Computed properties of In2Ga2AsSb3 (R-3m)

This crystal was modelled from In2Ga2PSb3 (R-3m; itself made from InSb by substitution) by replacing P by As.

The geometry is from r2SCAN (500 eV cutoff) under symmetry constraints. Values from the hybrid HSE06 and PBEsol follow a separate relaxation.

Computing times, on virtual CPUs of a shared AMD EPYC server
Method | k-points | One run
r2SCAN | 10×10×10 | 2.7 min on 1 CPU
PBEsol | 10×10×10 | 96 s on 1 CPU
r2SCAN+D3(BJ)-ATM | 10×10×10 | 86 s on 1 CPU
HSE06 | 8×8×8 | 60 s on 16 CPUs
HSE12s | 8×8×8 | 58 s on 16 CPUs
One run is the wall time to compute the 8-atom cell from scratch, at fixed geometry with those k-points, plus any analysis of its bands, orbitals and charges, which differs between methods.

A machine-learned potential finds that this structure, once disturbed, distorts and gains at least 17 meV per atom. HSE06 tends to make a metal's bands too wide and its moments too large, so a GGA is often nearer to measurement. The density of states is a broadened average over interpolated bands, and can be 20% or more from the value at the Fermi level itself.

Property | r2SCAN | HSE06 | PBEsol
Formation energy (eV/atom) | −0.022 | −0.002 | −0.002
Volume per atom (Å³) | 24.64 | 24.54 | 24.08
Bulk modulus (GPa) | 61 | n/a | 63
Density of states at E_F (states/eV per atom) | 0.55 | 0.43 | 0.57
Shear modulus (GPa) | 26 | n/a | 23
Debye temperature from elasticity (K) | 224 | n/a | 209

It has no band gap in r2SCAN. It has none in HSE06 or HSE12s either. With 14×14×14 k-points in place of 10×10×10, r2SCAN gives a density of states at E_F of 0.47 states/eV per atom.

At 0 K, PBEsol finds no imaginary vibration at the zone centre.

The crystal is trigonal (R-3m). Its primitive cell in JSON:
{"lattice_angstrom": [[-4.0686, 0.0, 0.0], [2.0343, -3.5235, 0.0], [2.0343, 1.1745, 13.7477]], "species": ["As", "Ga", "Ga", "In", "In", "Sb", "Sb", "Sb"], "fractional": [[0.0, 0.0, 0.0], [0.2502, 0.1251, 0.3754], [0.7498, 0.8749, 0.6246], [0.7431, 0.3715, 0.1146], [0.2569, 0.6285, 0.8854], [0.5082, 0.7541, 0.2624], [0.0, 0.5, 0.5], [0.4918, 0.2459, 0.7376]]}